TiSn2VSe3S5 (Pm)

TiSn2VSe3S5 was built from TiSn2TaS8 (P2/m; itself made from SnS2 by substitution) by replacing 37.5% of the S by Se in an ordered pattern, then replacing Ta by V.

How was it computed?
r2SCAN+D3(BJ): meta-GGA DFT (VASP), gave the structure
rev-vdW-DF2: plane-wave DFT (VASP), relaxed for itself

Computing times, on virtual CPUs of a shared Intel Xeon server
Method | k-points | One run
r2SCAN+D3(BJ) (VASP) | 5×8×2 | not given
r2SCAN+D3(BJ) (GPAW) | 5×8×2 | 8 min on 8 CPUs
rev-vdW-DF2 (VASP) | 5×8×2 | not given
MS-PBEl (VASP) | 5×8×2 | not given
PBEsol+DMFT (w2dynamics) | 10×6×4 | not given
One run is the wall time to compute the 12-atom cell from scratch, at fixed geometry with those k-points, plus any analysis of its bands, orbitals and charges, which differs between methods. DMFT's k-points and times are for primitive cells, which can have fewer atoms, and one run covers its bands and all the iterations of its loop.

r2SCAN+D3(BJ) tends to overstate a metal's moments. The formation energy's elemental references include the S8 molecule. The density of states is a broadened average over interpolated bands, and can be 20% or more from the value at the Fermi level itself. The spins were started parallel, and another order may lie lower.

Where are the atoms?
The crystal is monoclinic (Pm). Its primitive cell in extended XYZ format, in Å:
12
Lattice="5.8841 0 0.0236 0 3.5215 0 0.0531 0 12.765" pbc="T T T"
S 4.618 0 7.43
S 1.352 0 5.372
S 4.437 0 1.007
S 1.4 1.761 2.001
S 4.495 1.761 10.738
Se 1.647 1.761 8.323
Se 4.306 1.761 4.417
Se 1.575 0 11.82
Ti 5.741 1.761 0.044
Sn 0.071 0 9.602
Sn 0.054 0 3.195
V 5.9 1.761 6.4

What does the calculation predict?
Property | Method and value
Formation energy (eV/atom) | r2SCAN+D3(BJ) gives −0.797, rev-vdW-DF2 gives −0.706
Spin moment per atom (μB) | r2SCAN+D3(BJ) gives 0.11, rev-vdW-DF2 gives 0.08
Volume per atom (Å³) | r2SCAN+D3(BJ) gives 22.04, rev-vdW-DF2 gives 22.00
Density of states within 0.4 eV of E_F (states/eV per atom) | r2SCAN+D3(BJ) gives 0.37, rev-vdW-DF2 gives 0.41

It has no band gap in r2SCAN+D3(BJ), and the states at the Fermi level are mainly V d, Se p and S p. Dynamical mean-field theory (PBEsol+DMFT in w2dynamics; U = 3.7 eV and J = 0.57 eV on Ti d; U = 4.9 eV and J = 0.64 eV on V d; a static U of 3 eV on S p and 3 eV on Se p) describes the paramagnet at 600 K. Such results depend on U and J, and some true Mott insulators stay metals. The paramagnet is a metal whose quasiparticles are damped, so its mass enhancement is rough. It has a mass enhancement of 2.0 and unscreened d moments of up to 1.2 μB.